Crystal record: Sc6RhAs2 (P-62m)

The starting structure is a calculated one from the Alexandria database (agm002238638).

r2SCAN: meta-GGA DFT (our DFT code), gave the structure
HSE06: hybrid DFT (our DFT code), at the r2SCAN geometry
PBEsol: plane-wave DFT (our DFT code), relaxed for itself
SevenNet-0: machine-learned potential, relaxed for itself

Computing times, on virtual CPUs of a shared Intel Xeon server
Method | k-points | One run
r2SCAN (our DFT code) | 5×5×9 | 1.9 min on 1 CPU
r2SCAN (VASP) | 5×5×9 | not given
PBEsol (our DFT code) | 5×5×9 | 54 s on 1 CPU
r2SCAN+SOC (our DFT code) | 5×5×9 | 3.1 min on 1 CPU
TM (VASP) | 5×5×9 | not given
HSE06 (our DFT code) | 5×5×9 | 99 s on 6 CPUs
SevenNet-0 | n/a | under 1 s on 1 CPU
One run is the wall time to compute the 9-atom cell from scratch, at fixed geometry with those k-points, plus any analysis of its bands, orbitals and charges, which differs between methods.

HSE06 tends to make a metal's bands too wide and its moments too large, so a GGA is often nearer to measurement. The density of states is a broadened average over interpolated bands, and can be 20% or more from the value at the Fermi level itself.

The crystal is hexagonal, P-62m (No. 189), with a = 7.385 Å, c = 3.838 Å. Its sites are Sc 3f (0, 0.4020, 0), 3g (0, 0.7488, 1/2); As 2d (1/3, 2/3, 1/2); Rh 1a (0, 0, 0).

Property | Method and value
Formation energy (eV/atom) | r2SCAN gives −0.970, PBEsol gives −0.893, SevenNet-0 gives −0.922
Volume per atom (Å³) | r2SCAN gives 20.14, PBEsol gives 19.49, SevenNet-0 gives 20.01
Bulk modulus (GPa) | PBEsol gives 91, SevenNet-0 gives 82
Density of states at E_F (states/eV per atom) | r2SCAN gives 1.27, HSE06 gives 0.82, PBEsol gives 1.37
Shear modulus (GPa) | PBEsol gives 44, SevenNet-0 gives 16
Debye temperature from elasticity (K) | PBEsol gives 369, SevenNet-0 gives 226
Highest phonon at Γ (cm⁻¹) | PBEsol gives 281, SevenNet-0 gives 232

It has no band gap in r2SCAN, and the states at the Fermi level are mainly Sc d. It has none in HSE06 either.

At 0 K, PBEsol finds no imaginary vibration at the zone centre.